Relaxed structures: Sn5Si3

Biaxial strain was applied to Sn5Si3 in the (001) plane. Positive strain is tensile. Indices refer to the conventional cell of the ordered crystal (P1). On the hexagonal axes of the simpler crystal in which Sn and Si aren't told apart, (001) is of the type {11-20}. The atoms and the rest of the lattice relaxed, so that the only stress is the imposed one.

Sn5Si3 (P1), relaxed in PBEsol (VASP):
8
Lattice="-6.1993 0 0 2.0624 -6.1551 0 2.0667 3.0992 5.3577" pbc="T T T"
Sn -3.788 -3.082 0.13
Sn -0.698 -3.072 0.127
Si -2.449 0.629 1.121
Si -0.586 -0.79 1.51
Sn -4.588 0.181 2.603
Si 2.676 -3.558 2.679
Sn -1.592 -2.072 3.566
Sn 0.678 -3.559 4.337

Sn5Si3 (P1), relaxed in revTPSS (VASP):
8
Lattice="-6.2434 0.0087 0.0004 2.0857 -6.1182 -0.0063 2.0768 3.0817 5.3311" pbc="T T T"
Sn -3.848 -3.064 0.125
Sn -0.842 -3.056 0.121
Si -2.4 0.659 1.148
Si -0.525 -0.768 1.451
Sn -4.558 0.15 2.602
Si 2.692 -3.568 2.671
Sn -1.601 -2.042 3.51
Sn 0.682 -3.505 4.342

Sn5Si3 (P1), relaxed in LDA (CP2K):
8
Lattice="-6.2606 -0.0096 0.0006 2.0733 -6.0488 0.0088 2.0915 3.0427 5.2533" pbc="T T T"
Sn -3.888 -3.023 0.119
Sn -0.447 -3.022 0.116
Si -2.614 0.58 1.103
Si -0.722 -0.789 1.516
Sn -4.781 0.198 2.531
Si -3.5 -3.421 2.634
Sn -1.524 -2.092 3.576
Sn 0.742 -3.546 4.204

Sn5Si3 (P1), -0.8% biaxial strain in the (001) plane, relaxed in PBEsol (VASP):
8
Lattice="-6.1495 0 -0.0052 2.0458 -6.1058 0.0021 2.0547 3.0741 5.3942" pbc="T T T"
Sn -3.752 -3.072 0.136
Sn -0.698 -3.037 0.12
Si -2.418 0.63 1.113
Si -0.562 -0.784 1.524
Sn -4.526 0.174 2.627
Si 2.633 -3.532 2.695
Sn -1.59 -2.048 3.575
Sn 0.662 -3.532 4.379

Sn5Si3 (P1), -0.8% biaxial strain in the (001) plane, relaxed in LDA (CP2K):
8
Lattice="-6.2132 -0.009 0.0001 2.0581 -5.9981 0.0084 2.076 3.0173 5.2857" pbc="T T T"
Sn -3.846 -3.009 0.125
Sn -0.462 -2.986 0.111
Si -2.587 0.581 1.102
Si -0.704 -0.78 1.531
Si -3.491 -3.392 2.645
Sn -4.724 0.188 2.554
Sn -1.522 -2.071 3.587
Sn 0.729 -3.517 4.237

Sn5Si3 (P1), -1.6% biaxial strain in the (001) plane, relaxed in PBEsol (VASP):
8
Lattice="-6.0999 0 -0.0103 2.0293 -6.0565 0.004 2.0427 3.0491 5.4339" pbc="T T T"
Sn -3.721 -3.063 0.142
Sn -0.696 -3.002 0.112
Si -0.359 -5.427 1.112
Si -0.541 -0.778 1.54
Si 2.592 -3.503 2.712
Sn -4.466 0.168 2.651
Sn -1.584 -2.026 3.587
Sn 0.649 -3.506 4.423

Sn5Si3 (P1), -1.6% biaxial strain in the (001) plane, relaxed in LDA (CP2K):
8
Lattice="-6.1631 -0.009 -0.0102 2.0415 -5.9498 0.0126 2.0684 2.9921 5.3157" pbc="T T T"
Sn -3.589 -3.006 0.124
Sn -0.67 -2.969 0.105
Si -2.451 0.581 1.066
Si -0.581 -0.798 1.552
Sn -4.566 0.21 2.583
Si 2.583 -3.383 2.664
Sn -1.62 -2.029 3.563
Sn 0.613 -3.466 4.298

Sn5Si3 (P1), -2.4% biaxial strain in the (001) plane, relaxed in PBEsol (VASP):
8
Lattice="-6.0503 0 -0.0131 2.0128 -6.0073 0.0043 2.0294 3.0247 5.479" pbc="T T T"
Sn -0.691 -2.964 0.104
Sn -3.691 -3.058 0.152
Si -0.347 -5.378 1.106
Si -0.52 -0.769 1.56
Si 2.548 -3.473 2.732
Sn -4.405 0.165 2.68
Sn -1.578 -2.004 3.602
Sn 0.635 -3.482 4.472

Sn5Si3 (P1), -2.4% biaxial strain in the (001) plane, relaxed in revTPSS (VASP):
8
Lattice="-6.0936 0.0084 -0.0206 2.0355 -5.9715 -0.0012 2.0464 3.0097 5.4516" pbc="T T T"
Sn -3.823 -3.043 0.147
Sn -0.841 -2.937 0.092
Si -0.28 -5.296 1.135
Si -0.461 -0.728 1.482
Si 2.6 -3.491 2.727
Sn -4.375 0.108 2.669
Sn -1.549 -1.977 3.537
Sn 0.672 -3.431 4.478

Sn5Si3 (P1), -2.4% biaxial strain in the (001) plane, relaxed in LDA (CP2K):
8
Lattice="-6.113 -0.0089 -0.0104 2.0248 -5.9014 0.0092 2.0526 2.9705 5.3671" pbc="T T T"
Sn -3.654 -2.993 0.133
Sn -0.635 -2.927 0.099
Si -2.448 0.583 1.081
Si -0.587 -0.775 1.565
Sn -4.528 0.184 2.609
Si 2.585 -3.351 2.683
Sn -1.573 -2.011 3.586
Sn 0.646 -3.439 4.341

Sn5Si3 (P1), -2.4% biaxial strain in the (001) plane, other dimensions held, relaxed in PBEsol (VASP):
8
Lattice="-6.0503 0 0 2.0128 -6.0073 0.0001 2.0171 3.0248 5.3577" pbc="T T T"
Sn -3.739 -3.036 0.147
Sn -0.756 -2.968 0.11
Si -0.32 -5.349 1.116
Si -0.501 -0.757 1.493
Sn -4.388 0.128 2.631
Si 2.568 -3.514 2.677
Sn -1.584 -2 3.523
Sn 0.633 -3.466 4.376

Sn5Si3 (P1), -2.4% biaxial strain in the (001) plane, other dimensions held, relaxed in LDA (CP2K):
8
Lattice="-6.113 -0.0089 0.0002 2.0249 -5.9014 0.009 2.0422 2.9679 5.2523" pbc="T T T"
Sn -3.568 -2.981 0.126
Sn -0.676 -2.942 0.105
Si -2.414 0.588 1.066
Si -0.559 -0.787 1.528
Si 2.544 -3.37 2.631
Sn -4.51 0.197 2.566
Sn -1.628 -2.008 3.521
Sn 0.586 -3.435 4.251
